Relaxed structures: AuCdSb

One point defect at a time was put into AuCdSb: Sb vacancy; Cd interstitial. The perfect cell has 24 atoms. Its lattice was held, and the atoms relaxed.

A neutral Sb vacancy in AuCdSb (F-43m), 24-atom cell, relaxed in PBEsol (VASP):
{"group": "F-43m", "cell": {"a": 13.107}, "sites": [["Au", "16e", 0.1226, 0.1226, 0.3774], ["Au", "16e", 0.1284, 0.1284, 0.8716], ["Cd", "4c", 0.25, 0.25, 0.25], ["Cd", "4d", 0.25, 0.25, 0.75], ["Cd", "24f", 0, 0, 0.2372], ["Sb", "4b", 0, 0, 0.5], ["Sb", "24g", 0.0012, 0.25, 0.25]]}

A neutral Cd interstitial in AuCdSb (F-43m), 24-atom cell, relaxed in PBEsol (VASP):
{"group": "F-43m", "cell": {"a": 13.107}, "sites": [["Au", "4a", 0, 0, 0], ["Au", "4b", 0, 0, 0.5], ["Au", "24g", 0.0001, 0.25, 0.25], ["Cd", "4d", 0.25, 0.25, 0.75], ["Cd", "16e", 0.1209, 0.1209, 0.8791], ["Cd", "16e", 0.1262, 0.1262, 0.3738], ["Sb", "16e", 0.1199, 0.1199, 0.6199], ["Sb", "16e", 0.1253, 0.1253, 0.1253]]}
